Cubic TiOsTl2 from first principles

This crystal was built from TiOsAl2 (F-43m) by replacing Al by Tl.

Method
We optimised the atoms and lattice with plane-wave r2SCAN in VASP, keeping the symmetry. We then ran the hybrid HSE06 (VASP) on the result. For comparison we relaxed it with PBEsol (Quantum ESPRESSO).

Computing times, on virtual CPUs of a shared Intel Xeon server
Method | k-points | One run
r2SCAN (VASP) | 11×11×11 | not given
r2SCAN (GPAW) | 11×11×11 | 4.3 min on 2 CPUs
PBEsol (Quantum ESPRESSO) | 11×11×11 | not given
LAK (VASP) | 11×11×11 | not given
HSE06 (VASP) | 10×10×10 | not given
RPA@r2SCAN (VASP) | n/a | not given
One run is the wall time to compute the 4-atom cell from scratch, at fixed geometry with those k-points, plus any analysis of its bands, orbitals and charges, which differs between methods. HSE06 (VASP) takes its exact exchange from every second k-point along each axis. The RPA's time for a cell covers about twenty starts of its program, on the primitive cell and several k-meshes, which count as one run.

A machine-learned potential finds that this structure, once disturbed, distorts and gains at least 316 meV per atom. The Fermi velocity is from interpolated bands, which at times puts it 10 to 20% too low. HSE06 tends to make a metal's bands too wide and its moments too large, so a GGA is often nearer to measurement. The density of states is a broadened average over interpolated bands, and can be 20% or more from the value at the Fermi level itself.

Properties
Property | r2SCAN | HSE06 | PBEsol
Formation energy (eV/atom) | 0.641 | n/a | 0.638
Volume per atom (Å³) | 19.12 | n/a | 18.72
Density of states at E_F (states/eV per atom) | 0.72 | 0.49 | 0.78
Mean Fermi velocity (10⁵ m/s) | 3.0 | 3.4 | 2.8

It has no band gap in r2SCAN, and the states at the Fermi level are mainly Os d and Ti d. It has none in HSE06 either. LAK in the program VASP disagrees on the formation energy, giving 0.861 eV/atom.

Stability
At 0 K, BEEF-vdW in the program VASP finds no imaginary vibration at the zone centre, though the machine-learned potential SevenNet-l3i5 finds it unstable, with imaginary vibration at the zone centre (down to 44i cm⁻¹). In r2SCAN it is unstable against its elements. The RPA's numerical error is about 5 meV per atom in a crystal with a clear gap and 15 in one without, or at times three times that, so it doesn't resolve smaller differences. In RPA@r2SCAN (VASP), at the r2SCAN geometry, this crystal's formation energy from the elements is 0.649 eV/atom.

Structure
The crystal is cubic (F-43m). Its primitive cell in JSON:
{"lattice_angstrom": [[0.0, 3.3689, 3.3689], [3.3689, 0.0, 3.3689], [3.3689, 3.3689, 0.0]], "species": ["Tl", "Tl", "Ti", "Os"], "fractional": [[0.5, 0.5, 0.5], [0.25, 0.25, 0.25], [0.0, 0.0, 0.0], [0.75, 0.75, 0.75]]}